Relaxed structures: CdSe

In CdSe, one Se atom in 16 was replaced by C or Sn. All runs used one cell of 32 atoms, in which the atoms and the lattice relaxed.

C substituting for Se in CdSe (F-43m), 1 in 16, spin-polarized, relaxed in r2SCAN:
{"group": "I-43m", "cell": {"a": 12.139}, "sites": [["C", "2a", 0, 0, 0], ["Cd", "8c", 0.1071, 0.1071, 0.8929], ["Cd", "24g", 0.1259, 0.3732, 0.6268], ["Se", "6b", 0, 0, 0.5], ["Se", "24g", 0.0026, 0.2455, 0.7545]]}

C substituting for Se in CdSe (F-43m), 1 in 16, spin-polarized, relaxed in PBEsol (doubtful):
{"group": "I-43m", "cell": {"a": 12.021}, "sites": [["C", "2a", 0, 0, 0], ["Cd", "8c", 0.1045, 0.1045, 0.8955], ["Cd", "24g", 0.1266, 0.1266, 0.3733], ["Se", "6b", 0, 0, 0.5], ["Se", "24g", 0.0039, 0.2453, 0.7547]]}

Sn substituting for Se in CdSe (F-43m), 1 in 16, spin-polarized, relaxed in r2SCAN:
{"group": "I-43m", "cell": {"a": 12.334}, "sites": [["Cd", "8c", 0.1313, 0.1313, 0.8687], ["Cd", "24g", 0.1236, 0.1236, 0.3743], ["Se", "6b", 0, 0, 0.5], ["Se", "24g", 0.0004, 0.2524, 0.2524], ["Sn", "2a", 0, 0, 0]]}

Sn substituting for Se in CdSe (F-43m), 1 in 16, spin-polarized, relaxed in PBEsol:
{"group": "I-43m", "cell": {"a": 12.23}, "sites": [["Cd", "8c", 0.1315, 0.1315, 0.8685], ["Cd", "24g", 0.1237, 0.1237, 0.3744], ["Se", "6b", 0, 0, 0.5], ["Se", "24g", 0.0004, 0.2523, 0.2523], ["Sn", "2a", 0, 0, 0]]}

Sn substituting for Se in CdSe (F-43m), 1 in 16, spin-polarized, relaxed in HSE06:
{"group": "I-43m", "cell": {"a": 12.36}, "sites": [["Cd", "8c", 0.1324, 0.1324, 0.8676], ["Cd", "24g", 0.1237, 0.1237, 0.3747], ["Se", "6b", 0, 0, 0.5], ["Se", "24g", 0.0006, 0.2524, 0.2524], ["Sn", "2a", 0, 0, 0]]}
